Relaxed structures: NbRuCoAl

One point defect at a time was put into NbRuCoAl: Al vacancy (site 2 of 3); Al-on-Nb antisite (next to 1 Al, 8 Co and 5 Nb); Co-on-Ru antisite (next to 4 Al, 1 Co, 4 Nb and 5 Ru). The perfect cell has 48 atoms. Its lattice was held, and the atoms relaxed.

NbRuCoAl (P4mm), spin-polarized, not the ground state, relaxed in r2SCAN:
{"group": "P4mm", "cell": {"a": 3.055, "c": 17.924}, "sites": [["Al", "1a", 0, 0, 0.3301], ["Al", "1a", 0, 0, 0.8395], ["Al", "1a", 0, 0, 0.9949], ["Co", "1b", 0.5, 0.5, 0.0775], ["Co", "1b", 0.5, 0.5, 0.5878], ["Co", "1b", 0.5, 0.5, 0.7571], ["Nb", "1a", 0, 0, 0.1591], ["Nb", "1a", 0, 0, 0.5009], ["Nb", "1a", 0, 0, 0.676], ["Ru", "1b", 0.5, 0.5, 0.2455], ["Ru", "1b", 0.5, 0.5, 0.4143], ["Ru", "1b", 0.5, 0.5, 0.9172]]}

NbRuCoAl (P4mm), spin-polarized, not the ground state, relaxed in PBEsol:
{"group": "P4mm", "cell": {"a": 3.04, "c": 17.698}, "sites": [["Al", "1a", 0, 0, 0.3302], ["Al", "1a", 0, 0, 0.8384], ["Al", "1a", 0, 0, 0.9949], ["Co", "1b", 0.5, 0.5, 0.0782], ["Co", "1b", 0.5, 0.5, 0.5902], ["Co", "1b", 0.5, 0.5, 0.7554], ["Nb", "1a", 0, 0, 0.1572], ["Nb", "1a", 0, 0, 0.5024], ["Nb", "1a", 0, 0, 0.6766], ["Ru", "1b", 0.5, 0.5, 0.2449], ["Ru", "1b", 0.5, 0.5, 0.4147], ["Ru", "1b", 0.5, 0.5, 0.9168]]}

A neutral Al vacancy (site 2 of 3) in NbRuCoAl (P4mm), 48-atom cell, spin-polarized, not the ground state, relaxed in r2SCAN:
{"group": "I4mm", "cell": {"a": 6.109, "c": 35.847}, "sites": [["Al", "2a", 0, 0, 0.0037], ["Al", "2a", 0, 0, 0.3347], ["Al", "2a", 0, 0, 0.5047], ["Al", "2a", 0, 0, 0.5797], ["Al", "2a", 0, 0, 0.8347], ["Al", "4b", 0, 0.5, 0.0033], ["Al", "4b", 0, 0.5, 0.0808], ["Al", "4b", 0, 0.5, 0.3347], ["Co", "8c", 0.2471, 0.2471, 0.6212], ["Co", "8c", 0.2481, 0.2481, 0.2051], ["Co", "8c", 0.2497, 0.2497, 0.4622], ["Nb", "2a", 0, 0, 0.1591], ["Nb", "2a", 0, 0, 0.2488], ["Nb", "2a", 0, 0, 0.4207], ["Nb", "2a", 0, 0, 0.6612], ["Nb", "2a", 0, 0, 0.7487], ["Nb", "2a", 0, 0, 0.9208], ["Nb", "4b", 0, 0.5, 0.1608], ["Nb", "4b", 0, 0.5, 0.249], ["Nb", "4b", 0, 0.5, 0.4206], ["Ru", "8c", 0.2456, 0.2456, 0.0429], ["Ru", "8c", 0.2499, 0.2499, 0.2922], ["Ru", "8c", 0.25, 0.25, 0.3773]]}

A neutral Al vacancy (site 2 of 3) in NbRuCoAl (P4mm), 48-atom cell, spin-polarized, not the ground state, relaxed in PBEsol:
{"group": "I4mm", "cell": {"a": 6.08, "c": 35.397}, "sites": [["Al", "2a", 0, 0, 0.0048], ["Al", "2a", 0, 0, 0.3348], ["Al", "2a", 0, 0, 0.5046], ["Al", "2a", 0, 0, 0.5804], ["Al", "2a", 0, 0, 0.8347], ["Al", "4b", 0, 0.5, 0.0036], ["Al", "4b", 0, 0.5, 0.0811], ["Al", "4b", 0, 0.5, 0.3348], ["Co", "8c", 0.2467, 0.2467, 0.2036], ["Co", "8c", 0.2484, 0.2484, 0.6221], ["Co", "8c", 0.2498, 0.2498, 0.9617], ["Nb", "2a", 0, 0, 0.1575], ["Nb", "2a", 0, 0, 0.248], ["Nb", "2a", 0, 0, 0.4221], ["Nb", "2a", 0, 0, 0.6607], ["Nb", "2a", 0, 0, 0.7479], ["Nb", "2a", 0, 0, 0.9221], ["Nb", "4b", 0, 0.5, 0.1605], ["Nb", "4b", 0, 0.5, 0.2482], ["Nb", "4b", 0, 0.5, 0.4219], ["Ru", "8c", 0.2475, 0.2475, 0.043], ["Ru", "8c", 0.2499, 0.2499, 0.2921], ["Ru", "8c", 0.25, 0.25, 0.3779]]}

A neutral Al-on-Nb antisite (next to 1 Al, 8 Co and 5 Nb) in NbRuCoAl (P4mm), 48-atom cell, spin-polarized, not the ground state, relaxed in r2SCAN:
{"group": "I4mm", "cell": {"a": 6.109, "c": 35.847}, "sites": [["Al", "2a", 0, 0, 0.003], ["Al", "2a", 0, 0, 0.0816], ["Al", "2a", 0, 0, 0.1623], ["Al", "2a", 0, 0, 0.3344], ["Al", "2a", 0, 0, 0.5031], ["Al", "2a", 0, 0, 0.5812], ["Al", "2a", 0, 0, 0.8344], ["Al", "4b", 0, 0.5, 0.003], ["Al", "4b", 0, 0.5, 0.0811], ["Al", "4b", 0, 0.5, 0.3346], ["Co", "8c", 0.2471, 0.2471, 0.205], ["Co", "8c", 0.2494, 0.2494, 0.6223], ["Co", "8c", 0.2498, 0.2498, 0.4614], ["Nb", "2a", 0, 0, 0.2486], ["Nb", "2a", 0, 0, 0.4203], ["Nb", "2a", 0, 0, 0.6621], ["Nb", "2a", 0, 0, 0.7488], ["Nb", "2a", 0, 0, 0.9203], ["Nb", "4b", 0, 0.5, 0.162], ["Nb", "4b", 0, 0.5, 0.2492], ["Nb", "4b", 0, 0.5, 0.4204], ["Ru", "8c", 0.2495, 0.2495, 0.042], ["Ru", "8c", 0.2498, 0.2498, 0.2922], ["Ru", "8c", 0.25, 0.25, 0.877]]}

A neutral Al-on-Nb antisite (next to 1 Al, 8 Co and 5 Nb) in NbRuCoAl (P4mm), 48-atom cell, spin-polarized, not the ground state, relaxed in PBEsol:
{"group": "I4mm", "cell": {"a": 6.08, "c": 35.397}, "sites": [["Al", "2a", 0, 0, 0.003], ["Al", "2a", 0, 0, 0.0821], ["Al", "2a", 0, 0, 0.1623], ["Al", "2a", 0, 0, 0.3345], ["Al", "2a", 0, 0, 0.503], ["Al", "2a", 0, 0, 0.5815], ["Al", "2a", 0, 0, 0.8345], ["Al", "4b", 0, 0.5, 0.0029], ["Al", "4b", 0, 0.5, 0.0814], ["Al", "4b", 0, 0.5, 0.3347], ["Co", "8c", 0.2466, 0.2466, 0.2034], ["Co", "8c", 0.2484, 0.2484, 0.6232], ["Co", "8c", 0.2498, 0.2498, 0.461], ["Nb", "2a", 0, 0, 0.2481], ["Nb", "2a", 0, 0, 0.4213], ["Nb", "2a", 0, 0, 0.662], ["Nb", "2a", 0, 0, 0.7482], ["Nb", "2a", 0, 0, 0.9214], ["Nb", "4b", 0, 0.5, 0.1617], ["Nb", "4b", 0, 0.5, 0.2486], ["Nb", "4b", 0, 0.5, 0.4214], ["Ru", "8c", 0.2497, 0.2497, 0.0421], ["Ru", "8c", 0.2497, 0.2497, 0.2921], ["Ru", "8c", 0.25, 0.25, 0.8774]]}

A neutral Co-on-Ru antisite (next to 4 Al, 1 Co, 4 Nb and 5 Ru) in NbRuCoAl (P4mm), 48-atom cell, spin-polarized, not the ground state, relaxed in r2SCAN:
{"group": "I4mm", "cell": {"a": 6.109, "c": 35.847}, "sites": [["Al", "8c", 0.2475, 0.2475, 0.5853], ["Al", "8c", 0.2481, 0.2481, 0.2524], ["Al", "8c", 0.249, 0.249, 0.8302], ["Co", "2a", 0, 0, 0.2102], ["Co", "2a", 0, 0, 0.3715], ["Co", "2a", 0, 0, 0.4563], ["Co", "2a", 0, 0, 0.6258], ["Co", "2a", 0, 0, 0.7111], ["Co", "2a", 0, 0, 0.8715], ["Co", "2a", 0, 0, 0.9562], ["Co", "4b", 0, 0.5, 0.2111], ["Co", "4b", 0, 0.5, 0.3715], ["Co", "4b", 0, 0.5, 0.4563], ["Nb", "8c", 0.2472, 0.2472, 0.6702], ["Nb", "8c", 0.2496, 0.2496, 0.9998], ["Nb", "8c", 0.2498, 0.2498, 0.4121], ["Ru", "2a", 0, 0, 0.0434], ["Ru", "2a", 0, 0, 0.1272], ["Ru", "2a", 0, 0, 0.2917], ["Ru", "2a", 0, 0, 0.5429], ["Ru", "2a", 0, 0, 0.7909], ["Ru", "4b", 0, 0.5, 0.0432], ["Ru", "4b", 0, 0.5, 0.1275], ["Ru", "4b", 0, 0.5, 0.2913]]}

A neutral Co-on-Ru antisite (next to 4 Al, 1 Co, 4 Nb and 5 Ru) in NbRuCoAl (P4mm), 48-atom cell, spin-polarized, not the ground state, relaxed in PBEsol:
{"group": "I4mm", "cell": {"a": 6.08, "c": 35.397}, "sites": [["Al", "8c", 0.2472, 0.2472, 0.5854], ["Al", "8c", 0.2493, 0.2493, 0.2522], ["Al", "8c", 0.2496, 0.2496, 0.8306], ["Co", "2a", 0, 0, 0.2101], ["Co", "2a", 0, 0, 0.3723], ["Co", "2a", 0, 0, 0.4552], ["Co", "2a", 0, 0, 0.6271], ["Co", "2a", 0, 0, 0.7096], ["Co", "2a", 0, 0, 0.8721], ["Co", "2a", 0, 0, 0.955], ["Co", "4b", 0, 0.5, 0.2107], ["Co", "4b", 0, 0.5, 0.3723], ["Co", "4b", 0, 0.5, 0.4552], ["Nb", "8c", 0.2482, 0.2482, 0.6711], ["Nb", "8c", 0.2495, 0.2495, 0.9991], ["Nb", "8c", 0.2499, 0.2499, 0.4118], ["Ru", "2a", 0, 0, 0.0433], ["Ru", "2a", 0, 0, 0.1272], ["Ru", "2a", 0, 0, 0.2915], ["Ru", "2a", 0, 0, 0.5434], ["Ru", "2a", 0, 0, 0.7911], ["Ru", "4b", 0, 0.5, 0.0433], ["Ru", "4b", 0, 0.5, 0.1278], ["Ru", "4b", 0, 0.5, 0.2914]]}
